Crystal record: Mn2HgTe3 (I-4m2)

Mn2HgTe3 was modelled from Cd2HgTe3 (I-4m2; itself made from CdTe by substitution) by replacing Cd by Mn.

Method
We optimised the atoms and lattice with plane-wave PBEsol in VASP, keeping the symmetry. We then ran r2SCAN (VASP) on the result. For comparison we relaxed it with the machine-learned potential PET-OMat-S.

Computing times, on virtual CPUs of a shared server
Method | k-points | One run
PBEsol (VASP) | 8×8×8 | 4.9 min on 2 CPUs
r2SCAN (VASP) | 8×8×8 | 5.8 min on 6 CPUs
PET-OMat-S | n/a | under 1 s on 1 CPU
One run is the wall time to compute the 6-atom cell from scratch, at fixed geometry with those k-points, plus any analysis of its bands, orbitals and charges, which differs between methods.

Spin-orbit coupling is left out of the properties listed below, though the crystal holds Hg and Te. The formation energy's elemental references include antiferromagnetic fcc Mn. Bulk Mn2HgTe3 was computed with parallel spins. At its relaxed geometry under PBEsol, the lower of two antiparallel starts ends about 170 meV per magnetic atom lower, so the moment, gap and stability given are not the ground state's.

Structure
The crystal is tetragonal (I-4m2). Its primitive cell in JSON:
{"lattice_angstrom": [[0.0, -4.4961, 0.0], [-4.4961, 0.0, 0.0], [2.2481, -2.2481, -9.3694]], "species": ["Mn", "Mn", "Te", "Te", "Te", "Hg"], "fractional": [[0.6694, 0.3306, 0.6613], [0.3306, 0.6694, 0.3387], [0.9092, 0.5908, 0.1815], [0.25, 0.25, 0.5], [0.5908, 0.9092, 0.8185], [0.0, 0.0, 0.0]]}

Properties
Band gap (eV): PBEsol gives 0.00, r2SCAN gives 0.36
Formation energy (eV/atom): PBEsol gives 0.037, PET-OMat-S gives −0.116
Spin moment per atom (μB): PBEsol gives 1.64, r2SCAN gives 1.67
Volume per atom (Å³): PBEsol gives 31.57, PET-OMat-S gives 33.53

It has no band gap in PBEsol.

Stability
At 0 K, PET-OMat-S finds no imaginary vibration in a supercell of 24 atoms. In PBEsol it is unstable against its elements.